Monoclinic Al5Ga3Sb4As4 from first principles

Al5Ga3Sb4As4 was modelled from Ga2PAs (P21/m; itself made from GaP by substitution) by replacing 62.5% of the Ga by Al in an ordered pattern, then replacing P by Sb.

How was it computed?
Our DFT code relaxed the cell in r2SCAN, with our DFT code's soft PAW datasets, plane waves to 500 eV, Gaussian smearing of 0.1 eV. A copy was also relaxed with the hybrid HSE06 (our DFT code).

Computing times, on virtual CPUs of a shared AMD EPYC server
Method | k-points | One run
r2SCAN (our DFT code) | 5×5×5 | 3.1 min on 2 CPUs
r2SCAN+D4 (our DFT code) | 5×5×5 | 71 s on 2 CPUs
TASK (VASP) | 5×5×5 | not given
CAM-B3LYP (VASP) | 3×3×3 | not given
HSE06 (our DFT code) | 5×5×5 | 1.8 min on 12 CPUs
One run is the wall time to compute the 16-atom cell from scratch, at fixed geometry with those k-points, plus any analysis of its bands, orbitals and charges, which differs between methods.

Spin-orbit coupling is left out of the properties listed below, though the crystal holds Sb.

Where are the atoms?
The crystal is monoclinic (Cm). Its primitive cell in POSCAR format:
Al5Ga3Sb4As4
1.0
-7.2758 4.2065 -0.0011
7.2758 4.2065 0.0011
2.4242 -4.2065 -6.9414
Sb Al Ga As
4 5 3 4
Direct
0.6244 0.3096 0.1867
0.1271 0.8122 0.1867
0.8743 0.1884 0.8127
0.3742 0.6889 0.8131
0.1349 0.3031 0.6879
0.6348 0.803 0.6879
0.6151 0.3196 0.6847
0.3655 0.1976 0.3131
0.8628 0.6952 0.308
0.8906 0.1854 0.3247
0.3893 0.6842 0.3247
0.108 0.8131 0.6712
0.8749 0.6837 0.8053
0.3715 0.1804 0.8053
0.6264 0.8182 0.1945
0.1262 0.3174 0.1936

What does the calculation predict?
Property | Method and value
Band gap (eV) | r2SCAN gives 0.40, HSE06 gives 0.70
Formation energy (eV/atom) | r2SCAN gives −0.198, HSE06 gives −0.209
Volume per atom (Å³) | r2SCAN gives 26.56, HSE06 gives 26.59
Bulk modulus (GPa) | r2SCAN gives 58

In r2SCAN the valence edge is mainly Sb p and As p. CAM-B3LYP typically makes a semiconductor's gap 2.5 eV too wide. The hybrid CAM-B3LYP in the program VASP disagrees on the band gap, giving 2.98 eV. WC in the program GPAW disagrees on the band gap, giving 0.11 eV.

What is known of its stability?
At 0 K, PBEsol in our DFT code finds no imaginary vibration at the zone centre.